Relaxed structures: Sn4GeS5Se5

A uniaxial stress strained Sn4GeS5Se5 along [11-20]. Positive strain is tensile. The atoms and the rest of the lattice relaxed, so that the only stress is the imposed one.

Sn4GeS5Se5 (P3m1), relaxed in PBE+D3(BJ) (VASP):
{"group": "P3m1", "cell": {"a": 3.71, "c": 29.33}, "sites": [["Ge", "1a", 0, 0, 0.3986], ["S", "1b", "1/3", "2/3", 0.2626], ["S", "1b", "1/3", "2/3", 0.4435], ["S", "1b", "1/3", "2/3", 0.6437], ["S", "1c", "2/3", "1/3", 0.354], ["S", "1c", "2/3", "1/3", 0.95], ["Se", "1b", "1/3", "2/3", 0.0559], ["Se", "1b", "1/3", "2/3", 0.8528], ["Se", "1c", "2/3", "1/3", 0.1568], ["Se", "1c", "2/3", "1/3", 0.5378], ["Se", "1c", "2/3", "1/3", 0.7413], ["Sn", "1a", 0, 0, 0.0002], ["Sn", "1a", 0, 0, 0.2124], ["Sn", "1a", 0, 0, 0.5934], ["Sn", "1a", 0, 0, 0.797]]}

Sn4GeS5Se5 (P3m1), -1% uniaxial strain along [11-20], relaxed in PBE+D3(BJ) (VASP):
{"group": "Cm", "cell": {"a": 6.441, "b": 3.673, "c": 29.474, "beta": 90.05}, "sites": [["Ge", "2a", 0.4999, 0.5, 0.6011], ["S", "2a", 0.165, 0.5, 0.3561], ["S", "2a", 0.1652, 0.5, 0.5563], ["S", "2a", 0.1687, 0.5, 0.7379], ["S", "2a", 0.3336, 0, 0.05], ["S", "2a", 0.3345, 0, 0.6457], ["Se", "2a", 0.1674, 0.5, 0.1474], ["Se", "2a", 0.1675, 0.5, 0.9444], ["Se", "2a", 0.3308, 0, 0.4617], ["Se", "2a", 0.3324, 0, 0.2587], ["Se", "2a", 0.3346, 0, 0.8435], ["Sn", "2a", 0.0003, 0, 0.9999], ["Sn", "2a", 0.0018, 0, 0.788], ["Sn", "2a", 0.4982, 0.5, 0.4063], ["Sn", "2a", 0.4999, 0.5, 0.203]]}

Sn4GeS5Se5 (P3m1), -2% uniaxial strain along [11-20], relaxed in PBE+D3(BJ) (VASP):
{"group": "Cm", "cell": {"a": 6.455, "b": 3.636, "c": 29.612, "beta": 90.16}, "sites": [["Ge", "2a", 0.4998, 0.5, 0.6011], ["S", "2a", 0.1625, 0.5, 0.3557], ["S", "2a", 0.1636, 0.5, 0.5563], ["S", "2a", 0.1712, 0.5, 0.7385], ["S", "2a", 0.3343, 0, 0.0501], ["S", "2a", 0.3358, 0, 0.6456], ["Se", "2a", 0.1677, 0.5, 0.1473], ["Se", "2a", 0.1686, 0.5, 0.9446], ["Se", "2a", 0.328, 0, 0.4612], ["Se", "2a", 0.3313, 0, 0.2585], ["Se", "2a", 0.3367, 0, 0.8439], ["Sn", "2a", 0.001, 0, 0], ["Sn", "2a", 0.0043, 0, 0.7885], ["Sn", "2a", 0.4958, 0.5, 0.4059], ["Sn", "2a", 0.4995, 0.5, 0.2029]]}

Sn4GeS5Se5 (P3m1), -3% uniaxial strain along [11-20], relaxed in PBE+D3(BJ) (VASP):
{"group": "Cm", "cell": {"a": 6.47, "b": 3.599, "c": 29.725, "beta": 90.28}, "sites": [["Ge", "2a", 0.4998, 0.5, 0.6014], ["S", "2a", 0.1593, 0.5, 0.3553], ["S", "2a", 0.1619, 0.5, 0.5566], ["S", "2a", 0.1745, 0.5, 0.739], ["S", "2a", 0.3354, 0, 0.0501], ["S", "2a", 0.3371, 0, 0.6459], ["Se", "2a", 0.1676, 0.5, 0.147], ["Se", "2a", 0.1702, 0.5, 0.9447], ["Se", "2a", 0.3244, 0, 0.4607], ["Se", "2a", 0.3297, 0, 0.2581], ["Se", "2a", 0.3394, 0, 0.8444], ["Sn", "2a", 0.0021, 0, 0], ["Sn", "2a", 0.0075, 0, 0.7889], ["Sn", "2a", 0.4926, 0.5, 0.4055], ["Sn", "2a", 0.4987, 0.5, 0.2026]]}

Sn4GeS5Se5 (P3m1), -3% uniaxial strain along [11-20], other dimensions held, relaxed in PBE+D3(BJ) (VASP):
{"group": "Cm", "cell": {"a": 6.426, "b": 3.599, "c": 29.33, "beta": 90.0}, "sites": [["Ge", "2a", 0.4999, 0.5, 0.6014], ["S", "2a", 0.1626, 0.5, 0.3549], ["S", "2a", 0.1637, 0.5, 0.5561], ["S", "2a", 0.1728, 0.5, 0.7378], ["S", "2a", 0.3339, 0, 0.0506], ["S", "2a", 0.3358, 0, 0.6466], ["Se", "2a", 0.1685, 0.5, 0.1464], ["Se", "2a", 0.1699, 0.5, 0.9437], ["Se", "2a", 0.3262, 0, 0.4618], ["Se", "2a", 0.3298, 0, 0.2591], ["Se", "2a", 0.3364, 0, 0.8447], ["Sn", "2a", 0.0013, 0, 0.9998], ["Sn", "2a", 0.005, 0, 0.7885], ["Sn", "2a", 0.4951, 0.5, 0.4058], ["Sn", "2a", 0.4992, 0.5, 0.2028]]}
